HfNbV2O8 (P2)

This crystal was modelled from HfTiV2O8 (P2; itself made from TiO2 by substitution) by replacing Ti by Nb.

Method
Structure relaxed by PBEsol in the program VASP. Also run on that structure: r2SCAN (VASP). Relaxed separately: the machine-learned potential CHGNet 0.3.0.

Computing times, on virtual CPUs of a shared server
Method | k-points | One run
PBEsol (VASP) | 6×6×6 | 3.1 min on 12 CPUs
r2SCAN (VASP) | 6×6×6 | 23 min on 8 CPUs
CHGNet 0.3.0 | n/a | under 1 s on 1 CPU
One run is the wall time to compute the 12-atom cell from scratch, at fixed geometry with those k-points, plus any analysis of its bands, orbitals and charges, which differs between methods.

PBEsol often misses the gap of magnetic compounds like this one. The density of states is a broadened average over interpolated bands, and can be 20% or more from the value at the Fermi level itself. Bulk HfNbV2O8 was computed with parallel spins. At its relaxed geometry under PBEsol, one antiparallel start ends about 145 meV per magnetic atom higher, and no other order was tried.

Structure
data_HfNbV2O8
_symmetry_space_group_name_H-M 'P2'
_symmetry_Int_Tables_number 3
_cell_length_a 5.458
_cell_length_b 5.455
_cell_length_c 5.569
_cell_angle_alpha 90
_cell_angle_beta 119.07
_cell_angle_gamma 90
loop_
_atom_site_label
_atom_site_fract_x
_atom_site_fract_y
_atom_site_fract_z
O1 0.2943 0.7648 0.0984
O2 0.2032 0.9929 0.4115
O3 0.8001 0.2465 0.0875
O4 0.2864 0.4966 0.5707
Nb1 0 0.2434 0.5
V1 0 0.9926 0
V2 0.5 0.7536 0.5
Hf1 0.5 0.5089 0

Properties
Method | Formation energy (eV/atom) | Spin moment per atom (μB) | Volume per atom (Å³) | Density of states within 0.4 eV of E_F (states/eV per atom)
PBEsol | −2.780 | 0.25 | 12.08 | 0.44
CHGNet 0.3.0 | n/a | n/a | 12.85 | n/a
r2SCAN | n/a | 0.25 | n/a | 0.32

It has no band gap in PBEsol, and the states at the Fermi level are mainly V d.

Stability
At 0 K, CHGNet 0.3.0 finds a vibration that is very soft or unstable.